Relaxed structures: NbOCl2

In NbOCl2, every Nb atom was replaced by V or W. Each began in the structure of NbOCl2, and the atoms and the lattice relaxed within its symmetry.

NbOCl2 (C2/m), relaxed in r2SCAN+rVV10 (VASP):
{"group": "C2/m", "cell": {"a": 12.886, "b": 3.83, "c": 6.701, "beta": 105.69}, "sites": [["Cl", "4i", 0.1359, 0, 0.5688], ["Cl", "4i", 0.1568, 0, 0.0832], ["Nb", "4i", 0.0001, 0, 0.7813], ["O", "4i", 0.0025, 0.5, 0.7715]]}

VOCl2 (C2/m), spin-polarized, relaxed in r2SCAN+rVV10 (VASP):
{"group": "C2/m", "cell": {"a": 12.224, "b": 3.58, "c": 3.457, "beta": 106.41}, "sites": [["Cl", "4i", 0.1402, 0, 0.14], ["O", "2d", 0, 0.5, 0.5], ["V", "2c", 0, 0, 0.5]]}

VOCl2 (started in C2/m), spin-polarized, relaxed in rev-vdW-DF2 (VASP) (doubtful: it relaxed to a cell whose proportions differ from the given one's by over 8%):
{"group": "Immm", "cell": {"a": 3.448, "b": 3.593, "c": 11.763}, "sites": [["Cl", "4i", 0, 0, 0.1404], ["O", "2c", 0, 0, 0.5], ["V", "2b", 0, 0.5, 0.5]]}

WOCl2 (C2/m), relaxed in r2SCAN+rVV10 (VASP):
{"group": "C2/m", "cell": {"a": 12.889, "b": 3.785, "c": 6.426, "beta": 105.3}, "sites": [["Cl", "4i", 0.1325, 0, 0.0694], ["Cl", "4i", 0.1586, 0, 0.5854], ["O", "4i", 0.0005, 0.5, 0.2787], ["W", "4i", 0.0003, 0, 0.291]]}

WOCl2 (C2/m), relaxed in rev-vdW-DF2 (VASP):
{"group": "C2/m", "cell": {"a": 12.903, "b": 3.805, "c": 6.439, "beta": 105.33}, "sites": [["Cl", "4i", 0.1329, 0, 0.0696], ["Cl", "4i", 0.1588, 0, 0.5856], ["O", "4i", 0.0005, 0.5, 0.2784], ["W", "4i", 0.0003, 0, 0.2901]]}

VOCl2 (C2/m), held on the lattice of NbOCl2, spin-polarized, relaxed in r2SCAN+rVV10 (VASP):
{"group": "C2/m", "cell": {"a": 12.817, "b": 3.829, "c": 3.351, "beta": 104.54}, "sites": [["Cl", "4i", 0.1347, 0, 0.1297], ["O", "2d", 0, 0.5, 0.5], ["V", "2c", 0, 0, 0.5]]}

VOCl2 (C2/m), held on the lattice of NbOCl2, spin-polarized, relaxed in rev-vdW-DF2 (VASP):
{"group": "C2/m", "cell": {"a": 12.845, "b": 3.844, "c": 3.356, "beta": 104.52}, "sites": [["Cl", "4i", 0.1348, 0, 0.1296], ["O", "2d", 0, 0.5, 0.5], ["V", "2c", 0, 0, 0.5]]}
